Relaxed structures: SnGeS3

In SnGeS3, every S atom was replaced by O or Te. Each began in the structure of SnGeS3, and the atoms and the lattice relaxed within its symmetry.

SnGeO3 (P21/c), relaxed in rev-vdW-DF2 (VASP):
{"group": "P2_1/c", "cell": {"a": 6.806, "b": 9.053, "c": 5.859, "beta": 104.62}, "sites": [["Ge", "4e", 0.2954, 0.7331, 0.5144], ["O", "4e", 0.1046, 0.6283, 0.9584], ["O", "4e", 0.1684, 0.5614, 0.4705], ["O", "4e", 0.4504, 0.7423, 0.8108], ["Sn", "4e", 0.1315, 0.0822, 0.2861]]}

SnGeTe3 (P21/c), relaxed in r2SCAN+rVV10 (VASP):
{"group": "P2_1/c", "cell": {"a": 7.919, "b": 11.053, "c": 7.945, "beta": 105.27}, "sites": [["Ge", "4e", 0.3291, 0.7021, 0.5194], ["Sn", "4e", 0.1347, 0.1017, 0.2281], ["Te", "4e", 0.0387, 0.6797, 0.9584], ["Te", "4e", 0.2225, 0.0105, 0.8938], ["Te", "4e", 0.4732, 0.1896, 0.6552]]}

SnGeTe3 (P21/c), relaxed in rev-vdW-DF2 (VASP):
{"group": "P2_1/c", "cell": {"a": 7.89, "b": 10.918, "c": 7.977, "beta": 105.19}, "sites": [["Ge", "4e", 0.3383, 0.7009, 0.5192], ["Sn", "4e", 0.1396, 0.1054, 0.2307], ["Te", "4e", 0.0457, 0.6741, 0.9579], ["Te", "4e", 0.2211, 0.0151, 0.8912], ["Te", "4e", 0.4611, 0.1831, 0.6525]]}
